Relaxed structures: CHBr3

In CHBr3 at 8 GPa, every Br atom was replaced by F, Cl or I. Each began in the structure of CHBr3, and the atoms and the lattice relaxed at 8 GPa within its symmetry.

CHBr3 (P63), at 8 GPa, relaxed in LDA (CP2K):
{"group": "P6_3", "cell": {"a": 5.711, "c": 5.912}, "sites": [["Br", "6c", 0.0232, 0.6921, 0.4911], ["C", "2b", "1/3", "2/3", 0.5768], ["H", "2b", "1/3", "2/3", 0.7608]]}

CHF3 (P63), at 8 GPa, relaxed in HSE06+D3 (VASP):
{"group": "P6_3", "cell": {"a": 4.796, "c": 4.365}, "sites": [["C", "2b", "1/3", "2/3", 0.58], ["F", "6c", 0.1467, 0.7762, 0.468], ["H", "2b", "1/3", "2/3", 0.8271]]}

CHF3 (P63), at 8 GPa, relaxed in rVV10 (our DFT code):
{"group": "P6_3", "cell": {"a": 4.788, "c": 4.346}, "sites": [["C", "2b", "1/3", "2/3", 0.5809], ["F", "6c", 0.1438, 0.7781, 0.4664], ["H", "2b", "1/3", "2/3", 0.8307]]}

CHF3 (P63), at 8 GPa, relaxed in r2SCAN+D3(BJ) (our DFT code):
{"group": "P6_3", "cell": {"a": 4.778, "c": 4.268}, "sites": [["C", "2b", "1/3", "2/3", 0.5805], ["F", "6c", 0.1596, 0.7917, 0.4655], ["H", "2b", "1/3", "2/3", 0.8338]]}

CHF3 (P63), at 8 GPa, relaxed in LDA (CP2K):
{"group": "P6_3", "cell": {"a": 4.697, "c": 4.213}, "sites": [["C", "2b", "1/3", "2/3", 0.5807], ["F", "6c", 0.1485, 0.7855, 0.4635], ["H", "2b", "1/3", "2/3", 0.8397]]}

CHCl3 (P63), at 8 GPa, relaxed in HSE06+D3 (VASP):
{"group": "P6_3", "cell": {"a": 5.474, "c": 5.807}, "sites": [["C", "2b", "1/3", "2/3", 0.5772], ["Cl", "6c", 0.0487, 0.7005, 0.4903], ["H", "2b", "1/3", "2/3", 0.7629]]}

CHCl3 (P63), at 8 GPa, relaxed in rVV10 (our DFT code):
{"group": "P6_3", "cell": {"a": 5.485, "c": 5.77}, "sites": [["C", "2b", "1/3", "2/3", 0.5775], ["Cl", "6c", 0.043, 0.7002, 0.4894], ["H", "2b", "1/3", "2/3", 0.7652]]}

CHCl3 (P63), at 8 GPa, relaxed in r2SCAN+D3(BJ) (our DFT code):
{"group": "P6_3", "cell": {"a": 5.463, "c": 5.764}, "sites": [["C", "2b", "1/3", "2/3", 0.5774], ["Cl", "6c", 0.0433, 0.6973, 0.4899], ["H", "2b", "1/3", "2/3", 0.764]]}

CHCl3 (P63), at 8 GPa, relaxed in LDA (CP2K):
{"group": "P6_3", "cell": {"a": 5.367, "c": 5.621}, "sites": [["C", "2b", "1/3", "2/3", 0.576], ["Cl", "6c", 0.0397, 0.7, 0.4885], ["H", "2b", "1/3", "2/3", 0.7696]]}

CHI3 (P63), at 8 GPa, relaxed in HSE06+D3 (VASP):
{"group": "P6_3", "cell": {"a": 6.208, "c": 6.438}, "sites": [["C", "2b", "1/3", "2/3", 0.5755], ["H", "2b", "1/3", "2/3", 0.744], ["I", "6c", 0.0162, 0.6871, 0.4971]]}

CHI3 (P63), at 8 GPa, relaxed in rVV10 (our DFT code):
{"group": "P6_3", "cell": {"a": 6.282, "c": 6.456}, "sites": [["C", "2b", "1/3", "2/3", 0.5752], ["H", "2b", "1/3", "2/3", 0.7438], ["I", "6c", 0.0107, 0.6845, 0.4973]]}

CHI3 (P63), at 8 GPa, relaxed in r2SCAN+D3(BJ) (our DFT code):
{"group": "P6_3", "cell": {"a": 6.244, "c": 6.433}, "sites": [["C", "2b", "1/3", "2/3", 0.5754], ["H", "2b", "1/3", "2/3", 0.7437], ["I", "6c", 0.0134, 0.6843, 0.4973]]}

CHI3 (P63), at 8 GPa, relaxed in LDA (CP2K):
{"group": "P6_3", "cell": {"a": 6.166, "c": 6.311}, "sites": [["C", "2b", "1/3", "2/3", 0.5745], ["H", "2b", "1/3", "2/3", 0.7473], ["I", "6c", 0.0071, 0.6841, 0.4964]]}
